Tetragonal Zn2BiSbN4 from first principles

This crystal was derived from Mg2BiNbN4 (I-4m2; itself made from MgZrN2 by substitution) by replacing Nb by Sb, then replacing Mg by Zn.

How was it computed?
Structure relaxed by PBEsol in the program GPAW. Relaxed separately: the machine-learned potential MACE-MPA-0.

Computing times, on virtual CPUs of a shared server
Method | k-points | One run
PBEsol (GPAW) | 9×9×9 | 2.3 min on 6 CPUs
r2SCAN (VASP) | 9×9×9 | not given
MACE-MPA-0 | n/a | under 1 s on 1 CPU
One run is the wall time to compute the 8-atom cell from scratch, at fixed geometry with those k-points, plus any analysis of its bands, orbitals and charges, which differs between methods.

A machine-learned potential finds that this structure, once disturbed, distorts and gains at least 231 meV per atom. The density of states is a broadened average over interpolated bands, and can be 20% or more from the value at the Fermi level itself.

Where are the atoms?
Tetragonal, I-4m2 (No. 119), with a = 4.577 Å, c = 9.300 Å
N 4f (1/2, 0, 0.010), 4e (0, 0, 0.243)
Zn 2b (0, 0, 1/2), 2d (1/2, 0, 1/4)
Sb 2a (0, 0, 0)
Bi 2c (0, 1/2, 1/4)

What does the calculation predict?
Property | PBEsol | MACE-MPA-0
Formation energy (eV/atom) | 0.509 | 0.533
Volume per atom (Å³) | 12.18 | 13.08
Density of states within 0.4 eV of E_F (states/eV per atom) | 0.18 | n/a

It has no band gap in PBEsol.

What is known of its stability?
At 0 K, MACE-MPA-0 finds it unstable, with imaginary vibration at the zone centre (down to 146i cm⁻¹). In PBEsol it is unstable against its elements.